Computed properties of SbGa3Se4TeS (Cm)

This crystal was modelled from InGa3Se4Te2 (Cm; itself made from Ga2Se3 by substitution) by replacing In by Sb, then replacing 50% of the Te by S in an ordered pattern.

We optimised the atoms and lattice with plane-wave HSE06, keeping the symmetry. We then ran r2SCAN+SOC on the result. For comparison we relaxed it with r2SCAN.

Computing times, on virtual CPUs of a shared AMD EPYC server
Method | k-points | One run
HSE06 | 4×4×4 | 86 s on 4 CPUs
r2SCAN | 7×7×7 | 3.4 min on 2 CPUs
r2SCAN+SOC | 7×7×7 | 2.6 min on 6 CPUs
One run is the wall time to compute the 10-atom cell from scratch, at fixed geometry with those k-points, plus any analysis of its bands, orbitals and charges, which differs between methods. Semilocal runs correct the energies, forces and stresses of HSE06 for a coarse k-mesh, and a single run's time leaves them out.

A machine-learned potential finds that this structure, once disturbed, distorts and gains at least 24 meV per atom. The formation energy's elemental references include the S8 molecule. The HSE06 k-mesh is coarse, which can put its gap about 0.05 eV off.

Band gap (eV): HSE06 gives 1.45, r2SCAN gives 1.13, r2SCAN+SOC gives 0.95
Formation energy (eV/atom): HSE06 gives −0.474, r2SCAN gives −0.483
Volume per atom (Å³): HSE06 gives 28.83, r2SCAN gives 28.31
Harmonic-mean electron mass (m_e): r2SCAN gives 0.509, r2SCAN+SOC gives 0.476

The hybrid DD-RSH-CAM in a DFT program has no result, as it needs a permittivity, and no sound one was reached.

At 0 K, HSE06 finds no imaginary vibration at the zone centre, though PBEsol in a DFT program finds it unstable against strain.

The crystal is monoclinic (Cm). Its primitive cell in fractional coordinates:
a, b, c = 3.953, 7.058, 10.943 Å; α, β, γ = 86.96°, 100.4°, 106.26°
Ga 0.818 0.7208 0.9152
Ga 0.8626 0.3116 0.4136
Ga 0.1455 0.2406 0.0504
Se 0.3499 0.1847 0.5152
Se 0.9608 0.0596 0.8619
Se 0.3203 0.6054 0.0352
Se 0.0366 0.6644 0.4088
Sb 0.2029 0.7738 0.632
S 0.6422 0.5594 0.7251
Te 0.6612 0.1297 0.1927